Relaxed structures: Ti4SiC2As

One point defect at a time was put into Ti4SiC2As: Si vacancy; Ti vacancy (site 1 of 2); Si interstitial. The perfect cell has 32 atoms. Its lattice was held, and the atoms relaxed.

A neutral Si vacancy in Ti4SiC2As (P-6m2), 32-atom cell, relaxed in r2SCAN (VASP):
{"group": "P-6m2", "cell": {"a": 6.269, "c": 12.34}, "sites": [["As", "1f", "2/3", "1/3", 0.5], ["As", "3k", 0.1653, 0.3307, 0.5], ["C", "2h", "1/3", "2/3", 0.2534], ["C", "6n", 0.3358, 0.1679, 0.2513], ["Si", "3j", 0.0331, 0.5166, 0], ["Ti", "2g", 0, 0, 0.3454], ["Ti", "2i", "2/3", "1/3", 0.1555], ["Ti", "6n", 0.1675, 0.3351, 0.1621], ["Ti", "6n", 0.5009, 0.0017, 0.3466]]}

A neutral Si vacancy in Ti4SiC2As (P-6m2), 32-atom cell, relaxed in PBEsol (VASP):
{"group": "P-6m2", "cell": {"a": 6.178, "c": 12.373}, "sites": [["As", "1d", "1/3", "2/3", 0.5], ["As", "3k", 0.3357, 0.1679, 0.5], ["C", "2g", 0, 0, 0.2516], ["C", "6n", 0.002, 0.501, 0.2502], ["Si", "3j", 0.1527, 0.3054, 0], ["Ti", "2h", "1/3", "2/3", 0.1555], ["Ti", "2i", "2/3", "1/3", 0.3434], ["Ti", "6n", 0.1674, 0.3347, 0.3443], ["Ti", "6n", 0.3324, 0.1662, 0.161]]}

A neutral Ti vacancy (site 1 of 2) in Ti4SiC2As (P-6m2), 32-atom cell, relaxed in r2SCAN (VASP):
{"group": "P3m1", "cell": {"a": 6.269, "c": 12.34}, "sites": [["As", "1c", "2/3", "1/3", 0.4968], ["As", "3d", 0.1622, 0.3243, 0.4999], ["C", "1b", "1/3", "2/3", 0.2569], ["C", "1b", "1/3", "2/3", 0.7464], ["C", "3d", 0.3351, 0.1675, 0.7474], ["C", "3d", 0.3491, 0.1745, 0.2487], ["Si", "1a", 0, 0, 0.0013], ["Si", "3d", 0.0185, 0.5093, 0.0008], ["Ti", "1a", 0, 0, 0.6548], ["Ti", "1c", "2/3", "1/3", 0.153], ["Ti", "1c", "2/3", "1/3", 0.8442], ["Ti", "3d", 0.0007, 0.5003, 0.6541], ["Ti", "3d", 0.1631, 0.3262, 0.1654], ["Ti", "3d", 0.1667, 0.3335, 0.8399], ["Ti", "3d", 0.5026, 0.0051, 0.3439]]}

A neutral Ti vacancy (site 1 of 2) in Ti4SiC2As (P-6m2), 32-atom cell, relaxed in PBEsol (VASP):
{"group": "P3m1", "cell": {"a": 6.178, "c": 12.373}, "sites": [["As", "1c", "2/3", "1/3", 0.4972], ["As", "3d", 0.1614, 0.3228, 0.4988], ["C", "1b", "1/3", "2/3", 0.2554], ["C", "1b", "1/3", "2/3", 0.7475], ["C", "3d", 0.3349, 0.1675, 0.7477], ["C", "3d", 0.3459, 0.1729, 0.2494], ["Si", "1a", 0, 0, 0.0012], ["Si", "3d", 0.0118, 0.5059, 0.0009], ["Ti", "1a", 0, 0, 0.6562], ["Ti", "1c", "2/3", "1/3", 0.1546], ["Ti", "1c", "2/3", "1/3", 0.8428], ["Ti", "3d", 0.0012, 0.5006, 0.6556], ["Ti", "3d", 0.1633, 0.3265, 0.1648], ["Ti", "3d", 0.1667, 0.3333, 0.8398], ["Ti", "3d", 0.5022, 0.0044, 0.3425]]}

A neutral Si interstitial in Ti4SiC2As (P-6m2), 32-atom cell, relaxed in r2SCAN (VASP):
{"group": "P-6", "cell": {"a": 6.269, "c": 12.34}, "sites": [["As", "1d", "1/3", "2/3", 0.5], ["As", "3k", 0.3331, 0.1663, 0.5], ["C", "2g", 0, 0, 0.2585], ["C", "6l", 0.4994, 0.002, 0.2585], ["Si", "1a", 0, 0, 0], ["Si", "1e", "2/3", "1/3", 0], ["Si", "3j", 0.0993, 0.4183, 0], ["Ti", "2h", "1/3", "2/3", 0.1682], ["Ti", "2i", "2/3", "1/3", 0.3491], ["Ti", "6l", 0.1655, 0.8337, 0.3497], ["Ti", "6l", 0.3333, 0.1699, 0.1614]]}

A neutral Si interstitial in Ti4SiC2As (P-6m2), 32-atom cell, relaxed in PBEsol (VASP):
{"group": "P-6", "cell": {"a": 6.178, "c": 12.373}, "sites": [["As", "1d", "1/3", "2/3", 0.5], ["As", "3k", 0.333, 0.1664, 0.5], ["C", "2g", 0, 0, 0.2567], ["C", "6l", 0.4993, 0.0025, 0.257], ["Si", "1a", 0, 0, 0], ["Si", "1e", "2/3", "1/3", 0], ["Si", "3j", 0.1, 0.4217, 0], ["Ti", "2h", "1/3", "2/3", 0.1684], ["Ti", "2i", "2/3", "1/3", 0.3474], ["Ti", "6l", 0.1654, 0.8335, 0.348], ["Ti", "6l", 0.3333, 0.1708, 0.1607]]}
